Relaxed structures: Cs2NaYF6

In Cs2NaYF6, every F atom was replaced by Cl or Br. Each began in the structure of Cs2NaYF6, and the atoms and the lattice relaxed within its symmetry.

Cs2NaYF6 (Fm-3m), relaxed in RPBE (SIESTA):
{"group": "Fm-3m", "cell": {"a": 9.417}, "sites": [["Cs", "8c", 0.25, 0.25, 0.25], ["F", "24e", 0, 0, 0.2353], ["Na", "4b", 0, 0, 0.5], ["Y", "4a", 0, 0, 0]]}

Cs2NaYBr6 (Fm-3m), relaxed in PBE (GPAW):
{"group": "Fm-3m", "cell": {"a": 11.497}, "sites": [["Br", "24e", 0, 0, 0.2431], ["Cs", "8c", 0.25, 0.25, 0.25], ["Na", "4b", 0, 0, 0.5], ["Y", "4a", 0, 0, 0]]}

Cs2NaYBr6 (Fm-3m), relaxed in RPBE (SIESTA):
{"group": "Fm-3m", "cell": {"a": 11.76}, "sites": [["Br", "24e", 0, 0, 0.2402], ["Cs", "8c", 0.25, 0.25, 0.25], ["Na", "4b", 0, 0, 0.5], ["Y", "4a", 0, 0, 0]]}
